Pd4SO3 (I-42m)

This crystal was built from PdO (P42/mmc) by replacing 25% of the O by S in an ordered pattern.

VASP relaxed the cell in r2SCAN, with PBE PAW potentials (O, S, Pd), a 520 eV cutoff, Gaussian smearing of 0.1 eV. A copy was also relaxed with PBEsol (VASP).

Computing times, on virtual CPUs of a shared Intel Xeon server
Method | k-points | One run
r2SCAN (VASP) | 9×9×9 | not given
PBEsol (VASP) | 9×9×9 | not given
PBEsol+DMFT (w2dynamics) | 8×8×8 | 7.5 min on 8 CPUs
One run is the wall time to compute the 8-atom cell from scratch, at fixed geometry with those k-points, plus any analysis of its bands, orbitals and charges, which differs between methods. DMFT's k-points and times are for primitive cells, which can have fewer atoms, and one run covers its bands and all the iterations of its loop.

The formation energy's elemental references include the S8 molecule. The thermal expansion is from quasi-harmonic theory to first order, for the perfect crystal. Against 74 measured crystals, r2SCAN's mean coefficient was typically 10% off, and one time in ten 30% or more. PBEsol's was no worse, at 9% and 21%. The phonons were computed in supercells, with k-meshes of their own and a smearing of 0.3 eV. The learned potential's expansion is only a rough guide: typically 10% off PBEsol's, and at times a third or more. A metal's electrons add a small part, which the learned potential leaves out. The heat capacity is that of harmonic phonons and any free electrons at the static lattice, with the work of expansion. Against 65 measured crystals, the heat capacity in r2SCAN or PBEsol was typically 1.5% off, and one time in ten 5% or more.

Property | r2SCAN | PBEsol
Formation energy (eV/atom) | −0.552 | −0.469
Volume per atom (Å³) | 13.93 | 13.63
Mean linear thermal expansion coefficient at 300 K (10⁻⁶/K) | 5.33 | 5.33
Heat capacity at constant pressure at 300 K (J/(K·mol of atoms)) | 20.4 | 20.4

It has no band gap in r2SCAN, and the states at the Fermi level are mainly Pd d. Dynamical mean-field theory (PBEsol+DMFT in w2dynamics; U = 5.2 eV and J = 0.7 eV on Pd d; a static U of 8 eV on O p and 3 eV on S p) describes the paramagnet at 600 K. Such results depend on U and J, and some true Mott insulators stay metals. The paramagnet is a Fermi liquid. It has a mass enhancement of 1.1 and no large unscreened d moment.

At 0 K, r2SCAN finds no imaginary vibration at the zone centre. Its r2SCAN energy of mixing from PdO and PdS in the P42/mmc structure is +40 meV/atom.

data_Pd4SO3
_symmetry_space_group_name_H-M 'I-42m'
_symmetry_Int_Tables_number 121
_cell_length_a 4.456
_cell_length_b 4.456
_cell_length_c 11.227
_cell_angle_alpha 90
_cell_angle_beta 90
_cell_angle_gamma 90
loop_
_atom_site_label
_atom_site_fract_x
_atom_site_fract_y
_atom_site_fract_z
S1 0 0 0
O1 0 0 0.5
O2 0 0 0.246
Pd1 0.2414 0.2414 0.371